Relaxed structures: InAlBP3

Films of InAlBP3 with (010) faces were cut to different thicknesses. Each has the bulk's composition, and bare surfaces. Indices refer to the conventional cell of the ordered crystal (Imm2). The in-plane lattice was held at the bulk's, and all atoms relaxed.

InAlBP3 (Imm2), relaxed in PBEsol:
{"group": "Imm2", "cell": {"a": 3.652, "b": 3.681, "c": 16.607}, "sites": [["Al", "2a", 0, 0, 0.3441], ["B", "2a", 0, 0, 0.9961], ["In", "2a", 0, 0, 0.659], ["P", "2b", 0, 0.5, 0.2597], ["P", "2b", 0, 0.5, 0.5582], ["P", "2b", 0, 0.5, 0.9327]]}

The (010) surface of InAlBP3 (Imm2), 3.7 Å film, relaxed in PBEsol:
12
Lattice="16.6068 0 0 0 3.6516 0 0 0 14.8411" pbc="T T F"
P 11.908 0 5.655
P 1.922 0 5.92
In 13.433 1.826 6.217
B 0.076 0 6.344
P 15.838 1.826 6.625
Al 2.493 1.826 7.188
Al 10.796 0 7.654
P 7.534 0 8.216
B 8.379 1.826 8.497
In 5.13 0 8.624
P 10.226 1.826 8.921
P 3.604 1.826 9.186

The (010) surface of InAlBP3 (Imm2), 3.7 Å film, relaxed in r2SCAN:
12
Lattice="16.6508 0 0 0 3.6739 0 0 0 14.8411" pbc="T T F"
P 11.94 0 5.662
P 1.922 0 5.953
In 13.469 1.837 6.182
B 0.075 0 6.349
P 15.867 1.837 6.63
Al 2.517 1.837 7.183
Al 10.842 0 7.658
P 7.542 0 8.211
B 8.4 1.837 8.492
In 5.143 0 8.659
P 10.247 1.837 8.889
P 3.615 1.837 9.179

The (010) surface of InAlBP3 (Imm2), 5.5 Å film, relaxed in PBEsol:
18
Lattice="16.6068 0 0 0 3.6516 0 0 0 16.6822" pbc="T T F"
P 12.162 0 6.16
P 7.509 0 6.274
P 1.031 0 6.489
In 13.727 1.826 6.705
Al 2.381 1.826 6.874
B 8.252 1.826 6.96
B 0.189 0 8.341
In 6.009 0 8.341
Al 11.17 0 8.341
P 4.217 1.826 8.341
P 9.618 1.826 8.341
P 15.679 1.826 8.341
B 8.252 1.826 9.722
Al 2.381 1.826 9.809
In 13.727 1.826 9.977
P 1.031 0 10.193
P 7.509 0 10.409
P 12.162 0 10.522

The (010) surface of InAlBP3 (Imm2), 5.5 Å film, relaxed in r2SCAN:
18
Lattice="16.6508 0 0 0 3.6739 0 0 0 16.6822" pbc="T T F"
P 12.202 0 6.173
P 7.517 0 6.275
P 1.066 0 6.489
In 13.766 1.837 6.685
Al 2.396 1.837 6.852
B 8.276 1.837 6.95
B 0.195 0 8.341
In 5.995 0 8.341
Al 11.176 0 8.341
P 4.207 1.837 8.341
P 9.639 1.837 8.341
P 15.71 1.837 8.341
B 8.276 1.837 9.732
Al 2.396 1.837 9.83
In 13.766 1.837 9.997
P 1.066 0 10.193
P 7.517 0 10.407
P 12.202 0 10.51

The (010) surface of InAlBP3 (Imm2), 7.4 Å film, relaxed in PBEsol:
24
Lattice="16.6068 0 0 0 3.6516 0 0 0 18.5233" pbc="T T F"
P 7.813 0 6.329
P 11.986 0 6.319
P 0.94 0 6.398
Al 2.237 1.826 6.883
In 13.525 1.826 6.945
B 8.409 1.826 7.137
In 5.932 0 8.017
P 4.199 1.826 8.1
B 0.069 0 8.199
P 15.597 1.826 8.31
Al 11.078 0 8.487
P 9.553 1.826 8.698
P 1.249 0 9.826
Al 2.775 1.826 10.036
P 7.294 0 10.214
B 8.372 1.826 10.324
P 12.502 0 10.423
In 14.235 1.826 10.507
B 0.106 0 11.386
In 5.221 0 11.578
Al 10.54 0 11.64
P 9.243 1.826 12.125
P 3.682 1.826 12.205
P 16.116 1.826 12.194

The (010) surface of InAlBP3 (Imm2), 7.4 Å film, relaxed in r2SCAN:
24
Lattice="16.6508 0 0 0 3.6739 0 0 0 18.5233" pbc="T T F"
P 7.76 0 6.325
P 12.088 0 6.284
P 0.972 0 6.44
Al 2.259 1.837 6.862
In 13.6 1.837 6.882
B 8.423 1.837 7.107
In 5.88 0 8.036
P 4.175 1.837 8.137
B 0.075 0 8.244
P 15.634 1.837 8.325
Al 11.104 0 8.412
P 9.61 1.837 8.637
P 1.284 0 9.886
Al 2.779 1.837 10.111
P 7.309 0 10.199
B 8.4 1.837 10.279
P 12.501 0 10.386
In 14.205 1.837 10.487
B 0.098 0 11.416
In 5.275 0 11.642
Al 10.584 0 11.662
P 9.297 1.837 12.083
P 3.762 1.837 12.239
P 16.085 1.837 12.199

The (010) surface of InAlBP3 (Imm2), 9.2 Å film, relaxed in PBEsol:
30
Lattice="16.6068 0 0 0 3.6516 0 0 0 20.3644" pbc="T T F"
P 12.144 0 6.133
P 7.565 0 6.244
P 0.977 0 6.627
In 13.647 1.826 6.81
Al 2.288 1.826 7.005
B 8.216 1.826 7.022
In 5.906 0 8.156
Al 10.993 0 8.199
P 4.182 1.826 8.277
P 15.64 1.826 8.32
B 0.102 0 8.437
P 9.512 1.826 8.461
P 1.158 0 10.182
P 7.412 0 10.182
P 12.26 0 10.182
Al 2.744 1.826 10.182
B 8.479 1.826 10.182
In 13.948 1.826 10.182
B 0.102 0 11.927
P 9.512 1.826 11.904
P 15.64 1.826 12.044
P 4.182 1.826 12.088
In 5.906 0 12.209
Al 10.993 0 12.165
B 8.216 1.826 13.342
Al 2.288 1.826 13.359
In 13.647 1.826 13.555
P 0.977 0 13.738
P 7.565 0 14.121
P 12.144 0 14.232

The (010) surface of InAlBP3 (Imm2), 9.2 Å film, relaxed in r2SCAN:
30
Lattice="16.6508 0 0 0 3.6739 0 0 0 20.3644" pbc="T T F"
P 12.171 0 6.144
P 7.571 0 6.265
P 1.018 0 6.598
In 13.678 1.837 6.764
Al 2.305 1.837 6.946
B 8.264 1.837 7.027
In 5.867 0 8.159
Al 11.033 0 8.216
P 4.163 1.837 8.272
P 15.672 1.837 8.298
B 0.108 0 8.409
P 9.566 1.837 8.47
P 1.172 0 10.182
P 7.398 0 10.182
P 12.326 0 10.182
Al 2.729 1.837 10.182
B 8.486 1.837 10.182
In 14.001 1.837 10.182
P 9.566 1.837 11.895
B 0.108 0 11.956
Al 11.033 0 12.148
P 4.163 1.837 12.093
P 15.672 1.837 12.067
In 5.867 0 12.206
B 8.264 1.837 13.338
Al 2.305 1.837 13.418
In 13.678 1.837 13.6
P 1.018 0 13.766
P 7.571 0 14.099
P 12.171 0 14.22
